Hf2ZrN (Immm)

Hf2ZrN was modelled from Hf2TiN (Immm) by replacing Ti by Zr.

Method
Our DFT code relaxed the cell in PBEsol, with our DFT code's soft PAW datasets, plane waves to 420 eV, Gaussian smearing of 0.1 eV. A copy was also relaxed with the hybrid HSE06 (our DFT code), the machine-learned potential PET-OMat-S and r2SCAN (our DFT code).

Computing times, on virtual CPUs of a shared AMD EPYC server
Method | k-points | One run
PBEsol (our DFT code) | 12×12×12 | 51 s on 1 CPU
r2SCAN (our DFT code) | 12×12×12 | 58 s on 1 CPU
MN15-L (VASP) | 12×12×12 | not given
HSE06 (our DFT code) | 10×10×10 | 39 s on 8 CPUs
PET-OMat-S | n/a | under 1 s on 1 CPU
One run is the wall time to compute the 4-atom cell from scratch, at fixed geometry with those k-points, plus any analysis of its bands, orbitals and charges, which differs between methods.

The Fermi velocity is from interpolated bands, which at times puts it 10 to 20% too low. HSE06 tends to make a metal's bands too wide and its moments too large, so a GGA is often nearer to measurement. The density of states is a broadened average over interpolated bands, and can be 20% or more from the value at the Fermi level itself.

Structure
{"space_group": "Immm (No. 71)", "abc_angstrom": [3.203, 4.576, 9.39], "angles": [90, 90, 90], "sites": [["N", "2d", 0, 0.5, 0], ["Zr", "2a", 0, 0, 0], ["Hf", "4i", 0, 0, 0.34]]}

Properties
Property | Method and value
Formation energy (eV/atom) | PBEsol gives −0.983, HSE06 gives −0.938, PET-OMat-S gives −0.924, r2SCAN gives −0.984
Volume per atom (Å³) | PBEsol gives 17.20, HSE06 gives 17.68, PET-OMat-S gives 17.67, r2SCAN gives 17.67
Density of states at E_F (states/eV per atom) | PBEsol gives 0.68, HSE06 gives 0.36, r2SCAN gives 0.53
Highest phonon at Γ (cm⁻¹) | PBEsol gives 571, HSE06 gives 570, PET-OMat-S gives 557, r2SCAN gives 553
Mean Fermi velocity (10⁵ m/s) | PBEsol gives 3.0, HSE06 gives 4.4, r2SCAN gives 3.4

It has no band gap in PBEsol, and the states at the Fermi level are mainly Hf d and Zr d. It has none in HSE06 either.

Stability
At 0 K, PBEsol finds almost no stiffness against one strain, though HSE06 finds no imaginary vibration at the zone centre.